LiIn2F6 (P321)

This crystal was built from LiAg2F6 (P321) by replacing Ag by In.

Method
r2SCAN: meta-GGA DFT (VASP), gave the structure
PBEsol: plane-wave DFT (Quantum ESPRESSO), relaxed for itself
SevenNet-0: machine-learned potential, relaxed for itself

Computing times, on virtual CPUs of a shared Intel Xeon server
Method | k-points | One run
r2SCAN (VASP) | 7×7×6 | not given
PBEsol (Quantum ESPRESSO) | 7×7×6 | 2.1 min on 2 CPUs
r2SCAN+D3(BJ) (VASP) | 7×7×6 | not given
SevenNet-0 | n/a | under 1 s on 1 CPU
One run is the wall time to compute the 9-atom cell from scratch, at fixed geometry with those k-points, plus any analysis of its bands, orbitals and charges, which differs between methods.

A machine-learned potential finds that this structure, once disturbed, distorts and gains at least 70 meV per atom. The density of states is a broadened average over interpolated bands, and can be 20% or more from the value at the Fermi level itself.

Structure
The crystal is trigonal (P321). Its primitive cell in POSCAR format:
LiIn2F6
1.0
5.4816 0 0
-2.7408 4.7472 0
0 0 4.7961
Li F In
1 6 2
Direct
0 0 0
0 0.6626 0
0 0.3368 0.5
0.3368 0 0.5
0.6626 0 0
0.3374 0.3374 0
0.6632 0.6632 0.5
0.6667 0.3333 0.7357
0.3333 0.6667 0.2643

Properties
Method | Formation energy (eV/atom) | Volume per atom (Å³) | Bulk modulus (GPa) | Density of states at E_F (states/eV per atom)
r2SCAN | −2.671 | 13.87 | n/a | 0.14
PBEsol | −2.438 | 13.90 | n/a | 0.14
SevenNet-0 | −2.434 | 14.68 | 34 | n/a

It has no band gap in r2SCAN, and the states at the Fermi level are mainly In s and F p.

Stability
At 0 K, SevenNet-0 finds it unstable, with imaginary vibration at the zone centre (down to 279i cm⁻¹).